Relaxed structures: Sc4AlN5

One point defect at a time was put into Sc4AlN5: N vacancy (next to 1 Al and 5 Sc); N vacancy (next to 2 Al and 4 Sc); Sc vacancy. The perfect cell has 30 atoms. Its lattice was held, and the atoms relaxed.

A neutral N vacancy (next to 1 Al and 5 Sc) in Sc4AlN5 (I4/m), 30-atom cell, spin-polarized, relaxed in r2SCAN (VASP):
29
Lattice="0 6.9884 0 6.9884 0 0 3.4942 3.4942 -6.6913" pbc="T T T"
Sc 8.385 4.177 -6.69
N 6.316 4.958 -6.682
N 4.988 7.665 -6.677
N 7.65 9.002 -6.679
N 3.502 3.492 -6.63
Al 6.981 7.013 -6.638
Al 3.39 3.538 -4.461
N 8.456 4.162 -4.461
Sc 6.309 4.946 -4.461
N 4.177 5.523 -4.461
Sc 9.083 6.282 -4.461
N 6.987 6.988 -4.461
Sc 4.875 7.639 -4.461
N 2.843 8.458 -4.461
Sc 7.766 9.047 -4.461
N 3.502 3.492 -2.292
Al 6.981 7.013 -2.283
Sc 2.816 1.417 -2.226
N 7.65 2.014 -2.243
Sc 5.565 2.804 -2.158
Sc 1.397 4.177 -2.231
N 6.316 4.958 -2.239
Sc 4.196 5.564 -2.227
N 2.009 6.321 -2.228
N 4.988 7.665 -2.244
Sc 2.071 6.299 -0.073
Sc 0.702 2.069 -0.004
N 5.504 2.827 -0.003
Sc 6.31 4.911 -0.004

A neutral N vacancy (next to 1 Al and 5 Sc) in Sc4AlN5 (I4/m), 30-atom cell, spin-polarized, relaxed in PBEsol (VASP):
29
Lattice="0 6.9471 0 6.9471 0 0 3.4736 3.4736 -6.6433" pbc="T T T"
N 3.481 3.471 -6.609
Sc 8.333 4.148 -6.641
N 6.272 4.918 -6.634
Al 6.939 6.97 -6.613
N 4.945 7.626 -6.629
N 7.609 8.961 -6.629
Al 3.386 3.513 -4.429
N 8.399 4.14 -4.429
Sc 6.275 4.923 -4.429
N 4.158 5.5 -4.429
Sc 9.029 6.245 -4.429
N 6.945 6.947 -4.429
Sc 4.846 7.59 -4.429
N 2.821 8.4 -4.429
Sc 7.723 8.991 -4.429
Sc 2.803 1.405 -2.209
N 7.609 2.014 -2.229
N 3.481 3.471 -2.249
Sc 1.386 4.148 -2.217
N 6.272 4.918 -2.224
Sc 4.167 5.535 -2.209
N 2.011 6.277 -2.211
Al 6.939 6.97 -2.245
N 4.945 7.626 -2.229
Sc 5.532 2.791 -2.139
Sc 2.059 6.265 -0.075
Sc 0.694 2.061 -0.005
N 5.484 2.804 -0.004
Sc 6.276 4.878 -0.006

A neutral N vacancy (next to 2 Al and 4 Sc) in Sc4AlN5 (I4/m), 30-atom cell, spin-polarized, relaxed in r2SCAN (VASP):
{"group": "I4/m", "cell": {"a": 6.988, "c": 13.383}, "sites": [["Al", "2b", 0, 0, 0.5], ["Al", "4e", 0, 0, 0.178], ["N", "4e", 0, 0, 0.3323], ["N", "8h", 0.0949, 0.7102, 0.5], ["N", "16i", 0.0955, 0.7124, 0.1661], ["Sc", "8h", 0.103, 0.6967, 0], ["Sc", "16i", 0.1017, 0.7003, 0.3333]]}

A neutral N vacancy (next to 2 Al and 4 Sc) in Sc4AlN5 (I4/m), 30-atom cell, spin-polarized, relaxed in PBEsol (VASP):
{"group": "I4/m", "cell": {"a": 6.947, "c": 13.287}, "sites": [["Al", "2b", 0, 0, 0.5], ["Al", "4e", 0, 0, 0.1775], ["N", "4e", 0, 0, 0.3332], ["N", "8h", 0.0955, 0.7082, 0.5], ["N", "16i", 0.0961, 0.7113, 0.166], ["Sc", "8h", 0.1029, 0.696, 0], ["Sc", "16i", 0.1011, 0.7001, 0.3332]]}

A neutral Sc vacancy in Sc4AlN5 (I4/m), 30-atom cell, spin-polarized, relaxed in r2SCAN (VASP):
29
Lattice="0 6.9884 0 6.9884 0 0 3.4942 3.4942 -6.6913" pbc="T T T"
N 5.566 2.824 -4.479
Al 3.446 3.525 -4.494
Sc 6.337 4.897 -4.502
N 4.149 5.498 -4.467
Sc 9.054 6.255 -4.471
Sc 4.908 7.682 -4.494
N 2.827 8.488 -4.472
Sc 7.712 9.099 -4.49
N 6.997 6.971 -4.445
N 8.474 4.166 -4.337
N 4.979 7.661 -2.355
Sc 2.843 1.403 -2.19
N 7.643 2.004 -2.225
Sc 5.56 2.761 -2.22
N 3.503 3.476 -2.246
Sc 1.414 4.188 -2.197
N 6.321 4.994 -2.219
Sc 4.218 5.605 -2.201
N 2.071 6.318 -2.212
Al 6.94 7.019 -2.197
N 2.721 1.556 0
Sc 0.591 2.051 0
N 5.502 2.919 0
Al 3.521 3.412 0
N 1.411 4.178 0
Sc 6.274 5.017 0
N 4.109 5.315 0
Sc 2.175 6.323 0
N 0.102 6.964 0

A neutral Sc vacancy in Sc4AlN5 (I4/m), 30-atom cell, spin-polarized, relaxed in PBEsol (VASP):
29
Lattice="0 6.9471 0 6.9471 0 0 3.4736 3.4736 -6.6433" pbc="T T T"
Al 3.431 3.5 -4.465
Sc 6.301 4.865 -4.466
Sc 4.879 7.634 -4.459
Sc 7.663 9.051 -4.456
N 5.536 2.804 -4.447
N 4.129 5.476 -4.433
Sc 9.002 6.222 -4.449
N 6.957 6.931 -4.42
N 2.804 8.428 -4.438
N 8.409 4.147 -4.304
N 4.935 7.62 -2.34
Sc 2.827 1.392 -2.177
N 7.602 2.002 -2.21
Sc 5.529 2.748 -2.194
N 3.483 3.457 -2.223
Sc 1.406 4.16 -2.184
N 6.277 4.955 -2.205
Sc 4.189 5.578 -2.187
N 2.063 6.278 -2.196
Al 6.905 6.973 -2.179
N 2.696 1.531 0
Sc 0.58 2.041 0
N 5.496 2.903 0
Al 3.505 3.39 0
N 1.404 4.156 0
Sc 6.236 4.97 0
N 4.09 5.305 0
Sc 2.158 6.286 0
N 0.102 6.921 0
